Relaxed structures: CrNbC2

In CrNbC2, every Nb atom was replaced by Ti, Mo, Hf or Ta. Each began in the structure of CrNbC2, and the atoms and the lattice relaxed within its symmetry.

CrNbC2 (R-3m), spin-polarized, relaxed in rSCAN (VASP):
{"group": "R-3m", "cell": {"a": 3.123, "c": 14.551}, "sites": [["C", "6c", 0, 0, 0.2447], ["Cr", "3b", 0, 0, 0.5], ["Nb", "3a", 0, 0, 0]]}

CrHfC2 (R-3m), unstable to distortion according to a learned potential, relaxed in PBE (VASP) (doubtful):
{"group": "R-3m", "cell": {"a": 3.096, "c": 14.983}, "sites": [["C", "6c", 0, 0, 0.2409], ["Cr", "3b", 0, 0, 0.5], ["Hf", "3a", 0, 0, 0]]}

CrTaC2 (R-3m), spin-polarized, relaxed in PBE (VASP):
{"group": "R-3m", "cell": {"a": 3.108, "c": 14.475}, "sites": [["C", "6c", 0, 0, 0.2447], ["Cr", "3b", 0, 0, 0.5], ["Ta", "3a", 0, 0, 0]]}

CrTaC2 (R-3m), spin-polarized, relaxed in rSCAN (VASP):
{"group": "R-3m", "cell": {"a": 3.113, "c": 14.538}, "sites": [["C", "6c", 0, 0, 0.2465], ["Cr", "3b", 0, 0, 0.5], ["Ta", "3a", 0, 0, 0]]}

CrHfC2 (R-3m), held on the lattice of CrNbC2, spin-polarized, relaxed in PBE (VASP):
{"group": "R-3m", "cell": {"a": 3.102, "c": 14.462}, "sites": [["C", "6c", 0, 0, 0.2405], ["Cr", "3b", 0, 0, 0.5], ["Hf", "3a", 0, 0, 0]]}
